Relaxed structures: GeSiO4

Films of GeSiO4 with (100) faces were cut to different thicknesses. Each has the bulk's composition, and bare surfaces. Indices refer to the conventional cell of the ordered crystal (P21). The in-plane lattice was held at the bulk's, and all atoms relaxed.

GeSiO4 (P21), relaxed in PBEsol (VASP):
{"group": "P2_1", "cell": {"a": 4.986, "b": 8.445, "c": 5.105, "beta": 119.2}, "sites": [["Ge", "2a", 0.2351, 0.4377, 0.6739], ["O", "2a", 0.1513, 0.9442, 0.5968], ["O", "2a", 0.2701, 0.5021, 0.0133], ["O", "2a", 0.3487, 0.2427, 0.7067], ["O", "2a", 0.4611, 0.5598, 0.5854], ["Si", "2a", 0.4383, 0.0635, 0.6743]]}

The (100) surface of GeSiO4 (P21), 4.4 Å film, relaxed in PBEsol (VASP):
12
Lattice="8.4455 0 0 0 5.105 0 0 0 16.0355" pbc="T T F"
O 7.928 3.526 6.847
O 4.613 4.251 6.903
O 2.07 2.703 7.126
Si 0.556 2.612 7.739
Ge 3.602 3.088 7.82
O 0.234 1.045 7.864
O 4.456 1.628 8.171
Ge 7.825 4.69 8.216
Si 4.779 0.061 8.296
O 6.293 5.075 8.91
O 0.39 3.527 9.133
O 3.705 4.252 9.189
